Computed properties of Ag2PtO2 (R-3m)

Ag2PtO2 was derived from Ag2NiO2 (R-3m) by replacing Ni by Pt.

Method
We optimised the atoms and lattice with plane-wave PBE in VASP, keeping the symmetry.

Computing times, on virtual CPUs of a shared server
Method | k-points | One run
PBE (VASP) | 14×14×14 | 87 s on 4 CPUs
LAK (VASP) | 14×14×14 | 5.4 min on 8 CPUs
One run is the wall time to compute the 5-atom cell from scratch, at fixed geometry with those k-points, plus any analysis of its bands, orbitals and charges, which differs between methods.

A machine-learned potential finds that this structure, once disturbed, distorts and gains at least 42 meV per atom. Relaxed with PBE (Quantum ESPRESSO) in place of PBE (VASP), this cell has proportions that differ by 3%, so its geometry is uncertain. The density of states is a broadened average over interpolated bands, and can be 20% or more from the value at the Fermi level itself.

Structure
data_Ag2PtO2
_symmetry_space_group_name_H-M 'R-3m'
_symmetry_Int_Tables_number 166
_cell_length_a 3.095
_cell_length_b 3.095
_cell_length_c 28.937
_cell_angle_alpha 90
_cell_angle_beta 90
_cell_angle_gamma 120
loop_
_atom_site_label
_atom_site_fract_x
_atom_site_fract_y
_atom_site_fract_z
O1 0 0 0.3688
Pt1 0 0 0
Ag1 0 0 0.2054

Properties
Method | Formation energy (eV/atom) | Volume per atom (Å³) | Density of states at E_F (states/eV per atom)
PBE | −0.133 | 16.00 | 0.27

It has no band gap in PBE. In Quantum ESPRESSO, PBE gives a volume per atom of 16.32 Å³. Local-orbital RPBE in the program SIESTA disagrees on the volume per atom, giving 17.31 Å³. The machine-learned potential PET-OMat-S has no result, as it relaxes the crystal to another structure.